Ni6Li6Zn2SnGe (Fmm2)

Ni6Li6Zn2SnGe was modelled from Pt3Cd3ZnSn (Pmm2; itself made from Ag3Sn by substitution) by replacing Cd by Li, then replacing 50% of the Sn by Ge in an ordered pattern, then replacing Pt by Ni.

We optimised the atoms and lattice with plane-wave LDA in VASP, keeping the symmetry. For comparison we relaxed it with the machine-learned potential PET-OMat-S.

Computing times, on virtual CPUs of a shared server
Method | k-points | One run
LDA (VASP) | 5×5×5 | 2.8 min on 4 CPUs
PET-OMat-S | n/a | under 1 s on 1 CPU
One run is the wall time to compute the 16-atom cell from scratch, at fixed geometry with those k-points, plus any analysis of its bands, orbitals and charges, which differs between methods.

The density of states is a broadened average over interpolated bands, and can be 20% or more from the value at the Fermi level itself. The properties listed below are for a state with no moment on Ni.

data_Ni6Li6Zn2SnGe
_symmetry_space_group_name_H-M 'Fmm2'
_symmetry_Int_Tables_number 42
_cell_length_a 8.215
_cell_length_b 10.297
_cell_length_c 8.748
_cell_angle_alpha 90
_cell_angle_beta 90
_cell_angle_gamma 90
loop_
_atom_site_label
_atom_site_fract_x
_atom_site_fract_y
_atom_site_fract_z
Zn1 0.25 0.25 0.3407
Li1 0 0.2528 0.1524
Li2 0 0.375 0.411
Li3 0 0.1171 0.4216
Ge1 0 0 0.6675
Sn1 0 0 0.1624
Ni1 0.2593 0 0.3361
Ni2 0.2582 0.1246 0.0866

Property | Method and value
Formation energy (eV/atom) | LDA gives −0.210, PET-OMat-S gives −0.186
Volume per atom (Å³) | LDA gives 11.56, PET-OMat-S gives 12.48
Bulk modulus (GPa) | PET-OMat-S gives 83
Density of states within 0.4 eV of E_F (states/eV per atom) | LDA gives 0.56

It has no band gap in LDA, and the states at the Fermi level are mainly Ni d.

At 0 K, PET-OMat-S finds no imaginary vibration at the zone centre.